Relaxed structures: Ba2Rh2Zn

The crystal structure of Ba2Rh2Zn was changed from R-3m to C2/c or Immm. The composition was held, and the atoms and the lattice relaxed within each structure's symmetry.

Ba2Rh2Zn (R-3m), relaxed in PBEsol (VASP):
{"group": "R-3m", "cell": {"a": 4.444, "c": 27.92}, "sites": [["Ba", "6c", 0, 0, 0.4193], ["Rh", "6c", 0, 0, 0.3189], ["Zn", "3a", 0, 0, 0]]}

Ba2Rh2Zn (C2/c), relaxed in PBEsol (VASP):
{"group": "C2/c", "cell": {"a": 10.11, "b": 5.957, "c": 8.019, "beta": 102.95}, "sites": [["Ba", "8f", 0.1494, 0.1295, 0.1481], ["Rh", "8f", 0.1308, 0.3653, 0.5129], ["Zn", "4e", 0, 0.4104, 0.75]]}

Ba2Rh2Zn (Immm), relaxed in r2SCAN (VASP):
{"group": "Immm", "cell": {"a": 4.242, "b": 6.064, "c": 9.591}, "sites": [["Ba", "4i", 0, 0, 0.3078], ["Rh", "4g", 0, 0.2357, 0], ["Zn", "2b", 0, 0.5, 0.5]]}

Ba2Rh2Zn (Immm), relaxed in PBEsol (VASP):
{"group": "Immm", "cell": {"a": 4.2, "b": 5.915, "c": 9.435}, "sites": [["Ba", "4i", 0, 0, 0.3061], ["Rh", "4g", 0, 0.2442, 0], ["Zn", "2b", 0, 0.5, 0.5]]}
